Sn5Si9 (Imm2)

This crystal was derived from Ge5Si9 (Imm2; itself made from Si by substitution) by replacing Ge by Sn.

How was it computed?
VASP relaxed the cell in PBEsol, with PBE PAW potentials (Si, Sn_d), a 520 eV cutoff, Gaussian smearing of 0.1 eV. A copy was also relaxed with the machine-learned potential MACE-MPA-0.

Computing times, on virtual CPUs of a shared server
Method | k-points | One run
PBEsol (VASP) | 8×8×8 | 4.6 min on 12 CPUs
MACE-MPA-0 | n/a | under 1 s on 1 CPU
One run is the wall time to compute the 14-atom cell from scratch, at fixed geometry with those k-points, plus any analysis of its bands, orbitals and charges, which differs between methods.

The density of states is a broadened average over interpolated bands, and can be 20% or more from the value at the Fermi level itself.

What does the calculation predict?
Property | PBEsol | MACE-MPA-0
Formation energy (eV/atom) | 0.132 | 0.116
Volume per atom (Å³) | 24.57 | 25.05
Bulk modulus (GPa) | n/a | 70
Density of states within 0.4 eV of E_F (states/eV per atom) | 0.13 | n/a

It has no band gap in PBEsol.

What is known of its stability?
At 0 K, MACE-MPA-0 finds a vibration that is very soft or unstable. In PBEsol it is unstable against its elements.

Where are the atoms?
The crystal is orthorhombic, Imm2 (No. 44), with a = 4.058 Å, b = 4.128 Å, c = 41.064 Å. Its sites are Si 2b (0, 1/2, 0.0949), 2a (0, 0, 0.0646), 2b (1/2, 0, 0.1705), 2a (0, 0, 0.2017), 2b (0, 1/2, 0.4104), 2b (1/2, 0, 0.4721), 2a (0, 0, 0.9416), 2b (1/2, 0, 0.0334), 2a (0, 0, 0.5031); Sn 2a (0, 0, 0.6330), 2b (0, 1/2, 0.2390), 2b (1/2, 0, 0.3278), 2a (0, 0, 0.7845), 2a (0, 0, 0.3733).